Computed properties of GaAl7As4Sb4 (Cm)

The starting structure is that of AlSb (P6_3mc), with 1/8 of the Al replaced by Ga and 1/2 of the Sb replaced by As in one ordered arrangement.

How was it computed?
r2SCAN: meta-GGA DFT (VASP), gave the structure
PBEsol: plane-wave DFT (VASP), relaxed for itself
PET-MAD-S 1.6: machine-learned potential, relaxed for itself

Computing times, on virtual CPUs of a shared server
Method | k-points | One run
r2SCAN (VASP) | 6×4×6 | not given
r2SCAN (GPAW) | 6×4×6 | 25 min on 8 CPUs
PBEsol (VASP) | 6×4×6 | not given
PET-MAD-S 1.6 | n/a | under 1 s on 1 CPU
One run is the wall time to compute the 16-atom cell from scratch, at fixed geometry with those k-points, plus any analysis of its bands, orbitals and charges, which differs between methods.

Where are the atoms?
data_GaAl7As4Sb4
_symmetry_space_group_name_H-M 'Cm'
_symmetry_Int_Tables_number 8
_cell_length_a 28.44
_cell_length_b 4.181
_cell_length_c 7.235
_cell_angle_alpha 90
_cell_angle_beta 104.6
_cell_angle_gamma 90
loop_
_atom_site_label
_atom_site_fract_x
_atom_site_fract_y
_atom_site_fract_z
Al1 0.3761 0 0.7234
Al2 0.8737 0 0.1967
Al3 0.4949 0 0.1514
Al4 0.6205 0 0.9707
Al5 0.252 0 0.9343
Al6 0.1294 0 0.4451
Al7 0.7479 0 0.3948
Ga1 0.0042 0 0.6824
As1 0.7828 0 0.1137
As2 0.4041 0 0.0738
As3 0.5305 0 0.8722
As4 0.6575 0 0.3176
Sb1 0.28 0 0.6117
Sb2 0.9086 0 0.575
Sb3 0.1553 0 0.8261
Sb4 0.0323 0 0.3607

Ga has 2 As at 2.51 and 2 Sb at 2.63 to 2.64 Å.

What does the calculation predict?
Formation energy (eV/atom): r2SCAN gives −0.392, PBEsol gives −0.233, PET-MAD-S 1.6 gives −0.387
Bulk modulus (GPa): PET-MAD-S 1.6 gives 59

What is known of its stability?
At 0 K, PET-MAD-S 1.6 finds no imaginary vibration in a supercell of 32 atoms.